Relaxed structures: MgCdZn2O4

In MgCdZn2O4, every Cd atom was replaced by Cu, Ge or Hg. Each began in the structure of MgCdZn2O4, and the atoms and the lattice relaxed within its symmetry.

MgGeZn2O4 (I-42m), unstable to distortion according to a learned potential, relaxed in r2SCAN (VASP):
{"group": "I-42m", "cell": {"a": 4.711, "c": 9.224}, "sites": [["Ge", "2b", 0, 0, 0.5], ["Mg", "2a", 0, 0, 0], ["O", "8i", 0.2334, 0.2334, 0.8689], ["Zn", "4d", 0, 0.5, 0.25]]}

MgHgZn2O4 (I-42m), relaxed in r2SCAN (VASP):
{"group": "I-42m", "cell": {"a": 4.736, "c": 9.349}, "sites": [["Hg", "2b", 0, 0, 0.5], ["Mg", "2a", 0, 0, 0], ["O", "8i", 0.2219, 0.2219, 0.8633], ["Zn", "4d", 0, 0.5, 0.25]]}

MgCuZn2O4 (I-42m), held on the lattice of MgCdZn2O4, spin-polarized, relaxed in PBEsol (Quantum ESPRESSO):
{"group": "I-42m", "cell": {"a": 4.705, "c": 9.232}, "sites": [["Cu", "2b", 0, 0, 0.5], ["Mg", "2a", 0, 0, 0], ["O", "8i", 0.2496, 0.2496, 0.8743], ["Zn", "4d", 0, 0.5, 0.25]]}

MgCuZn2O4 (I-42m), held on the lattice of MgCdZn2O4, spin-polarized, relaxed in r2SCAN (VASP):
{"group": "I-42m", "cell": {"a": 4.725, "c": 9.203}, "sites": [["Cu", "2b", 0, 0, 0.5], ["Mg", "2a", 0, 0, 0], ["O", "8i", 0.2466, 0.2466, 0.8768], ["Zn", "4d", 0, 0.5, 0.25]]}
